Relaxed structures: In2Ga2PAs3

In In2Ga2PAs3, one As atom in 12 (site 1 of 2) was replaced by Ge or Te. All runs used one cell of 32 atoms, in which the atoms and the lattice relaxed.

In2Ga2PAs3 (C2), relaxed in r2SCAN:
{"group": "C2", "cell": {"a": 12.95, "b": 5.85, "c": 5.848, "beta": 116.63}, "sites": [["As", "2a", 0, 0.9738, 0], ["As", "4c", 0.25, 0.9997, 0.7238], ["Ga", "4c", 0.1225, 0.7446, 0.3791], ["In", "4c", 0.1233, 0.256, 0.8685], ["P", "2b", 0, 0.5255, 0.5]]}

In2Ga2PAs3 (C2), relaxed in PBEsol:
{"group": "C2", "cell": {"a": 12.911, "b": 5.833, "c": 5.831, "beta": 116.63}, "sites": [["As", "2a", 0, 0.9742, 0], ["As", "4c", 0.25, 0.9998, 0.7241], ["Ga", "4c", 0.1224, 0.7444, 0.3793], ["In", "4c", 0.1233, 0.2563, 0.8682], ["P", "2b", 0, 0.5248, 0.5]]}

In2Ga2PAs3 (C2), relaxed in r2SCAN+SOC:
{"group": "C2", "cell": {"a": 12.948, "b": 5.849, "c": 5.847, "beta": 116.63}, "sites": [["As", "2a", 0, 0.974, 0], ["As", "4c", 0.25, 0.9997, 0.7239], ["Ga", "4c", 0.1225, 0.7446, 0.379], ["In", "4c", 0.1233, 0.256, 0.8684], ["P", "2b", 0, 0.5254, 0.5]]}

Ge substituting for As (site 1 of 2) in In2Ga2PAs3 (C2), 1 in 12, relaxed in r2SCAN:
32
Lattice="2.6205 5.8329 -5.2112 2.6205 -5.8329 -5.2112 -7.8157 0 -10.3997" pbc="T T T"
As -1.349 -0.014 -16.779
Ga -3.246 1.489 -16.32
Ga -0.602 -1.414 -14.905
As -2.505 -2.898 -14.456
As -2.52 2.908 -14.445
In -4.587 4.361 -13.68
In -4.584 -1.502 -13.644
P 0.055 -0.146 -13.005
P -6.497 2.763 -13
In -1.931 -4.403 -12.383
In -1.884 1.416 -12.382
As -3.948 0.005 -11.584
Ga 0.671 -1.435 -11.101
Ga -5.863 1.469 -11.08
As -1.287 -2.769 -10.411
As -1.287 3.069 -10.411
Ga -3.245 -1.435 -9.722
Ga 3.288 1.469 -9.742
As 1.373 0.005 -9.238
In -0.644 -4.403 -8.44
In -0.691 1.416 -8.44
P -2.63 -0.146 -7.818
P 3.922 2.763 -7.822
In 2.009 -1.502 -7.178
In 2.012 4.361 -7.142
As -0.07 -2.898 -6.366
As -0.055 2.908 -6.377
Ga -1.973 -1.414 -5.917
Ge 2.621 -5.654 -5.211
As 2.621 0.15 -5.211
Ga 0.671 1.489 -4.502
As -1.226 -0.014 -4.043

Ge substituting for As (site 1 of 2) in In2Ga2PAs3 (C2), 1 in 12, relaxed in PBEsol:
32
Lattice="2.6123 5.8136 -5.1947 2.6123 -5.8136 -5.1947 -7.7951 0 -10.3689" pbc="T T T"
As -1.348 -0.017 -16.73
Ga -3.239 1.485 -16.273
Ga -0.6 -1.406 -14.854
As -2.501 -2.887 -14.413
As -2.518 2.898 -14.399
In -4.575 -1.499 -13.603
In -4.579 4.345 -13.64
P 0.058 -0.141 -12.963
P -6.479 2.758 -12.96
In -1.93 -4.388 -12.346
In -1.877 1.408 -12.345
As -3.938 0.005 -11.553
Ga 0.668 -1.43 -11.066
Ga -5.849 1.466 -11.051
As -1.285 -2.763 -10.379
As -1.285 3.056 -10.379
Ga -3.239 -1.43 -9.692
Ga 3.278 1.466 -9.707
As 1.367 0.005 -9.205
In -0.64 -4.388 -8.412
In -0.694 1.408 -8.413
P -2.628 -0.141 -7.796
P 3.908 2.758 -7.799
In 2.004 -1.499 -7.155
In 2.008 4.345 -7.119
As -0.053 2.898 -6.36
As -0.07 -2.887 -6.345
Ga -1.97 -1.406 -5.904
Ge 2.612 -5.637 -5.195
As 2.612 0.148 -5.195
Ga 0.669 1.485 -4.485
As -1.222 -0.017 -4.029

Ge substituting for As (site 1 of 2) in In2Ga2PAs3 (C2), 1 in 12, relaxed in r2SCAN+SOC:
32
Lattice="2.6195 5.8334 -5.212 2.6195 -5.8334 -5.212 -7.8082 0 -10.3991" pbc="T T T"
As -1.345 -0.014 -16.78
Ga -3.241 1.489 -16.32
Ga -0.599 -1.413 -14.905
As -2.501 -2.899 -14.457
As -2.516 2.909 -14.444
In -4.582 4.363 -13.68
In -4.578 -1.502 -13.644
P 0.056 -0.145 -13.005
P -6.489 2.764 -13
In -1.927 -4.403 -12.383
In -1.881 1.416 -12.382
As -3.944 0.005 -11.585
Ga 0.672 -1.435 -11.101
Ga -5.859 1.47 -11.082
As -1.285 -2.77 -10.411
As -1.285 3.069 -10.411
Ga -3.241 -1.435 -9.722
Ga 3.29 1.47 -9.741
As 1.375 0.005 -9.238
In -0.643 -4.403 -8.439
In -0.688 1.416 -8.441
P -2.626 -0.145 -7.818
P 3.92 2.764 -7.823
In 2.009 -1.502 -7.179
In 2.013 4.363 -7.143
As -0.068 -2.899 -6.366
As -0.053 2.909 -6.379
Ga -1.97 -1.413 -5.918
Ge 2.619 -5.657 -5.212
As 2.619 0.149 -5.212
Ga 0.671 1.489 -4.503
As -1.225 -0.014 -4.043

Ge substituting for As (site 1 of 2) in In2Ga2PAs3 (C2), 1 in 12, relaxed in HSE06:
32
Lattice="2.6243 5.8317 -5.2203 2.6243 -5.8317 -5.2203 -7.844 0 -10.4265" pbc="T T T"
As -1.361 -0.012 -16.818
Ga -3.267 1.49 -16.355
Ga -0.613 -1.413 -14.935
As -2.525 -2.899 -14.481
As -2.539 2.909 -14.472
In -4.604 -1.5 -13.677
In -4.607 4.355 -13.702
P 0.046 -0.138 -13.031
P -6.526 2.771 -13.03
In -1.943 -4.403 -12.41
In -1.896 1.417 -12.41
As -3.961 0.004 -11.619
Ga 0.663 -1.433 -11.123
Ga -5.88 1.471 -11.111
As -1.298 -2.777 -10.434
As -1.298 3.062 -10.434
Ga 3.285 1.471 -9.756
Ga -3.258 -1.433 -9.744
As 1.366 0.004 -9.248
In -0.652 -4.403 -8.457
In -0.7 1.417 -8.457
P -2.641 -0.138 -7.836
P 3.931 2.771 -7.837
In 2.009 -1.5 -7.19
In 2.011 4.355 -7.166
As -0.07 -2.899 -6.386
As -0.056 2.909 -6.395
Ga -1.982 -1.413 -5.932
Ge 2.624 -5.663 -5.22
As 2.624 0.144 -5.22
Ga 0.672 1.49 -4.512
As -1.234 -0.012 -4.049

Te substituting for As (site 1 of 2) in In2Ga2PAs3 (C2), 1 in 12, relaxed in r2SCAN:
32
Lattice="2.678 5.9055 -5.2645 2.678 -5.9055 -5.2645 -7.7916 0 -10.4083" pbc="T T T"
P -3.76 2.81 -18.297
As -1.213 0.027 -16.857
Ga -3.155 1.488 -16.387
Ga -0.483 -1.433 -14.999
As -2.402 -2.916 -14.507
As -2.385 2.933 -14.536
In -4.503 -1.509 -13.718
In -4.416 4.256 -13.538
P 0.149 -0.144 -13.097
In -1.822 -4.463 -12.441
In -1.776 1.429 -12.444
As -3.853 -0.005 -11.642
Ga 0.739 -1.445 -11.189
Ga -5.638 1.606 -11.184
As -1.218 -2.789 -10.469
As -1.218 3.115 -10.469
Ga 3.202 1.606 -9.754
Ga -3.175 -1.445 -9.748
As 1.417 -0.005 -9.296
In -0.613 -4.463 -8.497
In -0.66 1.429 -8.493
P -2.585 -0.144 -7.84
In 1.98 4.256 -7.399
In 2.067 -1.509 -7.22
As -0.034 -2.916 -6.431
As -0.05 2.933 -6.402
Ga -1.952 -1.433 -5.938
Te 2.678 -5.754 -5.264
As 2.678 0.162 -5.264
Ga 0.72 1.488 -4.55
As -1.222 0.027 -4.081
P 1.325 2.81 -2.64

Te substituting for As (site 1 of 2) in In2Ga2PAs3 (C2), 1 in 12, relaxed in PBEsol:
32
Lattice="2.6691 5.8868 -5.2476 2.6691 -5.8868 -5.2476 -7.7656 0 -10.3747" pbc="T T T"
P -3.744 2.805 -18.237
As -1.208 0.027 -16.804
Ga -3.145 1.484 -16.337
Ga -0.482 -1.429 -14.95
As -2.395 -2.907 -14.455
As -2.377 2.923 -14.488
In -4.489 -1.506 -13.673
In -4.404 4.244 -13.498
P 0.147 -0.139 -13.056
In -1.814 -4.452 -12.401
In -1.772 1.423 -12.404
As -3.839 -0.008 -11.606
Ga 0.736 -1.439 -11.157
Ga -5.621 1.601 -11.149
As -1.214 -2.783 -10.435
As -1.214 3.102 -10.435
Ga -3.163 -1.439 -9.713
Ga 3.194 1.601 -9.721
As 1.412 -0.008 -9.264
In -0.613 -4.452 -8.469
In -0.655 1.423 -8.466
P -2.574 -0.139 -7.814
In 1.977 4.244 -7.372
In 2.062 -1.506 -7.196
As -0.032 -2.907 -6.414
As -0.05 2.923 -6.382
Ga -1.945 -1.429 -5.92
Te 2.669 -5.734 -5.248
As 2.669 0.159 -5.248
Ga 0.717 1.484 -4.533
As -1.22 0.027 -4.065
P 1.317 2.805 -2.633

Te substituting for As (site 1 of 2) in In2Ga2PAs3 (C2), 1 in 12, relaxed in r2SCAN+SOC:
32
Lattice="2.6776 5.9044 -5.2632 2.6776 -5.9044 -5.2632 -7.7911 0 -10.406" pbc="T T T"
P -3.76 2.81 -18.293
As -1.213 0.027 -16.854
Ga -3.155 1.488 -16.383
Ga -0.483 -1.433 -14.995
As -2.402 -2.915 -14.503
As -2.386 2.932 -14.532
In -4.503 -1.508 -13.715
In -4.416 4.255 -13.536
P 0.149 -0.143 -13.094
In -1.823 -4.462 -12.438
In -1.776 1.428 -12.441
As -3.852 -0.005 -11.639
Ga 0.738 -1.445 -11.187
Ga -5.637 1.606 -11.181
As -1.218 -2.79 -10.466
As -1.218 3.114 -10.466
Ga 3.201 1.606 -9.751
Ga -3.174 -1.445 -9.746
As 1.416 -0.005 -9.293
In -0.613 -4.462 -8.494
In -0.66 1.428 -8.491
P -2.585 -0.143 -7.839
In 1.98 4.255 -7.397
In 2.067 -1.508 -7.218
As -0.034 -2.915 -6.43
As -0.05 2.932 -6.401
Ga -1.953 -1.433 -5.937
Te 2.678 -5.753 -5.263
As 2.678 0.162 -5.263
Ga 0.719 1.488 -4.549
As -1.223 0.027 -4.079
P 1.324 2.81 -2.64

Te substituting for As (site 1 of 2) in In2Ga2PAs3 (C2), 1 in 12, relaxed in HSE06:
32
Lattice="2.6527 5.9089 -5.2775 2.6527 -5.9089 -5.2775 -7.8297 0 -10.4907" pbc="T T T"
P -3.837 2.812 -18.4
As -1.283 0.021 -16.945
Ga -3.224 1.495 -16.477
Ga -0.55 -1.431 -15.069
As -2.469 -2.924 -14.575
As -2.452 2.929 -14.606
In -4.561 -1.503 -13.796
In -4.476 4.269 -13.621
P 0.089 -0.139 -13.157
In -1.873 -4.46 -12.506
In -1.835 1.436 -12.509
As -3.901 -0.014 -11.714
Ga -5.68 1.615 -11.258
Ga 0.689 -1.442 -11.242
As -1.262 -2.806 -10.523
As -1.262 3.104 -10.523
Ga -3.213 -1.442 -9.803
Ga 3.156 1.615 -9.788
As 1.377 -0.014 -9.332
In -0.651 -4.46 -8.539
In -0.689 1.436 -8.537
P -2.613 -0.139 -7.888
In 1.951 4.269 -7.425
In 2.037 -1.503 -7.25
As -0.056 -2.924 -6.471
As -0.072 2.929 -6.44
Ga -1.974 -1.431 -5.976
Te 2.653 -5.769 -5.277
As 2.653 0.146 -5.277
Ga 0.7 1.495 -4.569
As -1.241 0.021 -4.101
P 1.313 2.812 -2.645
